Relaxed structures: Cs2Li3I5

The amount of Te in Cs2Li3I5 was varied, by putting it in place of one I atom (3-fold site) in cells of 30, 20 and 10 atoms. In each cell the atoms and the lattice relaxed.

Cs2Li3I5 (C2/m), relaxed in r2SCAN:
{"group": "C2/m", "cell": {"a": 16.827, "b": 4.72, "c": 11.014, "beta": 115.47}, "sites": [["Cs", "4i", 0.1848, 0, 0.7269], ["I", "2d", 0, 0.5, 0.5], ["I", "4i", 0.1019, 0.5, 0.9392], ["I", "4i", 0.1386, 0, 0.3019], ["Li", "2a", 0, 0, 0], ["Li", "4i", 0.05, 0.5, 0.2927]]}

Te substituting for I (3-fold site) in Cs2Li3I5 (C2/m), 6.67% Te, spin-polarized, relaxed in HSE06:
30
Lattice="4.5994 0 -9.8679 -8.3999 -7.2106 -0.1056 -8.3999 7.2106 -0.1056" pbc="T T T"
Li -4.546 -2.404 -9.844
I -5.974 -4.81 -9.413
I -5.974 0.003 -9.413
I -5.762 4.807 -9.373
Li -4.281 -4.834 -7.282
Li -4.281 0.027 -7.282
Cs -8.18 -2.404 -7.248
Te -2.913 -2.404 -7.241
Cs -8.166 2.381 -7.199
I -11.309 -0.035 -7.134
Cs 0.234 0.023 -7.094
Li -4.318 4.807 -7.107
I -2.909 2.438 -7.028
I -5.985 -4.715 -5.041
I -5.985 -0.092 -5.041
I -6.089 4.807 -5.03
I -9.27 2.404 -3.063
Cs -12.4 0.008 -2.97
I -0.87 -0.001 -2.957
Li -7.894 4.807 -2.984
Li -7.805 -4.823 -2.932
I -9.23 -2.404 -2.946
Li -7.805 0.016 -2.932
Cs -4 2.395 -2.864
Cs -4.094 -2.404 -2.551
I -6.374 4.807 -0.719
I -6.385 -5.004 -0.631
I -6.385 0.197 -0.631
Li -16.578 -0.136 -0.257
Li -8.179 2.54 -0.151

Te substituting for I (3-fold site) in Cs2Li3I5 (C2/m), 6.67% Te, spin-polarized, relaxed in PBEsol:
30
Lattice="4.4323 0 -9.5541 -8.2131 -7.0447 -0.1575 -8.2131 7.0447 -0.1575" pbc="T T T"
Li -4.162 -2.348 -9.669
Li -3.768 2.389 -9.708
Li -3.768 7.004 -9.708
I -5.856 -4.784 -9.234
I -5.856 0.088 -9.234
I -5.724 4.696 -9.169
Li -4.17 -4.723 -7.122
Cs -7.975 -2.348 -7.129
Li -4.17 0.026 -7.122
Te -2.858 -2.348 -6.994
I -11.027 -0.026 -6.953
Cs -8.015 2.341 -7.007
Li -4.201 4.696 -6.956
Cs 0.198 0.008 -6.85
I -2.814 2.374 -6.796
I -5.88 -4.598 -4.943
I -5.88 -0.098 -4.943
I -5.964 4.696 -4.912
I -9.189 -2.348 -3.063
I -9.103 2.325 -3.07
Li -7.711 -4.651 -2.904
Cs -12.215 0.031 -2.931
Li -7.711 -0.045 -2.904
I -0.89 0.024 -2.912
Li -7.753 4.696 -2.893
Cs -4.002 2.318 -2.773
Cs -3.948 -2.348 -2.621
I -6.236 4.696 -0.671
I -6.305 -4.653 -0.589
I -6.305 -0.043 -0.589

Te substituting for I (3-fold site) in Cs2Li3I5 (C2/m), 6.67% Te, spin-polarized, relaxed in r2SCAN:
30
Lattice="4.5936 0 -9.8317 -8.3832 -7.1735 -0.1023 -8.3832 7.1735 -0.1023" pbc="T T T"
Li -4.437 -2.391 -9.817
I -5.944 -4.815 -9.393
I -5.944 0.032 -9.393
I -5.762 4.782 -9.34
Li -4.26 -4.815 -7.237
Cs -8.149 -2.391 -7.22
Te -2.908 -2.391 -7.158
Li -4.26 0.033 -7.237
Cs -8.151 2.372 -7.162
I -11.253 -0.033 -7.057
Cs 0.232 0.019 -7.06
Li -4.294 4.782 -7.069
I -2.87 2.424 -6.955
I -5.977 -4.696 -5.023
I -5.977 -0.087 -5.023
I -6.073 4.782 -5.006
I -9.265 2.385 -3.09
I -9.26 -2.391 -3.007
I -0.882 0.006 -2.988
Li -7.878 4.782 -2.964
Li -7.806 -4.781 -2.932
Cs -12.385 0.011 -2.949
Li -7.806 -0.001 -2.932
Cs -4.002 2.38 -2.847
Cs -4.048 -2.391 -2.594
I -6.345 4.782 -0.693
I -6.378 -4.904 -0.613
I -6.378 0.122 -0.613
Li -16.595 -0.101 -0.23
Li -8.212 2.493 -0.127

Te substituting for I (3-fold site) in Cs2Li3I5 (C2/m), 10% Te, spin-polarized, relaxed in HSE06:
20
Lattice="-8.4008 2.4403 -0.1694 0.0052 9.7881 0.0023 -3.8779 -2.4499 -9.9483" pbc="T T T"
Li -4.725 7.34 -9.75
I -6.181 -0.096 -9.378
I -6.155 4.983 -9.364
Li -4.394 0.022 -7.348
Li -4.374 4.872 -7.34
Cs -8.228 2.445 -7.177
I -3.029 2.438 -7.151
Te -3.07 7.348 -7.222
Cs -8.316 7.333 -7.097
I -6.013 4.928 -5.06
I -6.012 9.741 -5.06
I -9.212 2.446 -3.008
I -9.176 7.327 -2.975
Li -7.793 4.878 -2.936
Li -7.796 9.788 -2.94
Cs -4.034 2.445 -2.845
Cs -3.953 7.329 -2.823
I -6.277 4.96 -0.694
I -6.285 9.71 -0.697
Li -7.708 7.337 -0.286

Te substituting for I (3-fold site) in Cs2Li3I5 (C2/m), 10% Te, spin-polarized, relaxed in PBEsol:
20
Lattice="-8.1897 2.323 -0.2561 0.0527 9.4713 -0.1614 -3.8578 -2.222 -9.6422" pbc="T T T"
Li -4.316 7.101 -9.711
I -5.942 0.06 -9.246
I -5.898 4.708 -9.242
Li -4.095 0.101 -7.288
Te -2.862 7.114 -7.159
Cs -8.056 2.358 -7.052
Li -4.271 4.812 -7.069
Cs -7.988 7.147 -7.123
I -2.859 2.5 -6.814
I -5.78 -0.035 -4.988
I -5.991 4.783 -4.979
I -9.127 2.319 -3.154
I -9.032 7.152 -3.204
Li -7.589 9.495 -3.14
Cs -3.965 2.471 -2.853
Li -7.763 4.719 -2.91
Cs -3.934 7.123 -2.839
I -6.205 4.915 -0.738
I -6.246 9.685 -0.746
Li -8.03 7.194 -0.344

Te substituting for I (3-fold site) in Cs2Li3I5 (C2/m), 10% Te, spin-polarized, relaxed in r2SCAN:
20
Lattice="-8.3491 2.4094 -0.1701 0.015 9.6962 -0.0254 -3.8506 -2.4026 -9.9205" pbc="T T T"
Li -4.547 7.268 -9.784
I -6.08 -0.049 -9.393
I -6.019 4.866 -9.384
Li -4.317 0.042 -7.321
Li -4.312 4.845 -7.268
Cs -8.168 2.42 -7.164
Te -2.992 7.29 -7.159
Cs -8.207 7.265 -7.148
I -2.945 2.44 -7.045
I -5.998 4.887 -5.052
I -5.952 9.643 -5.083
I -9.207 2.413 -3.081
I -9.17 7.267 -3.067
Li -7.761 9.696 -2.989
Cs -4.011 2.439 -2.857
Li -7.79 4.833 -2.945
Cs -3.952 7.263 -2.817
I -6.287 4.913 -0.678
I -6.275 9.675 -0.696
Li -7.842 7.308 -0.255

Te substituting for I (3-fold site) in Cs2Li3I5 (C2/m), 20% Te, spin-polarized, relaxed in HSE06:
10
Lattice="0 -4.8802 0 -8.2682 2.4401 -0.3595 -4.0398 2.4401 -10.0227" pbc="T T T"
Li -4.449 2.44 -9.963
I -6.202 0 -9.537
Li -4.302 0 -7.581
Te -3.106 -2.44 -7.281
Cs -8.251 2.44 -7.234
I -5.909 0 -5.204
I -9.123 2.44 -3.235
Li -7.707 0 -3.096
Cs -4.053 -2.44 -2.846
I -6.325 0 -0.764

Te substituting for I (3-fold site) in Cs2Li3I5 (C2/m), 20% Te, spin-polarized, relaxed in PBEsol:
10
Lattice="0 -4.8492 0 -7.9471 2.4246 -0.4312 -3.9808 2.4246 -9.7818" pbc="T T T"
Li -4.377 2.425 -9.687
I -6.127 0 -9.371
Li -4.131 0 -7.53
Te -3.074 -2.425 -7.062
Cs -7.988 2.425 -7.078
I -5.709 0 -5.135
I -8.809 2.425 -3.236
Li -7.471 0 -3.031
Cs -3.921 -2.425 -2.881
I -6.048 0 -0.729

Te substituting for I (3-fold site) in Cs2Li3I5 (C2/m), 20% Te, spin-polarized, relaxed in r2SCAN:
10
Lattice="0 -4.8839 0 -8.2257 2.4419 -0.3343 -3.9903 2.4419 -9.9795" pbc="T T T"
Li -4.399 2.442 -9.906
I -6.157 0 -9.505
Li -4.265 0 -7.52
Te -3.073 -2.442 -7.204
Cs -8.188 2.442 -7.204
I -5.885 0 -5.176
I -9.079 2.442 -3.226
Li -7.669 0 -3.053
Cs -4.005 -2.442 -2.868
I -6.243 0 -0.73
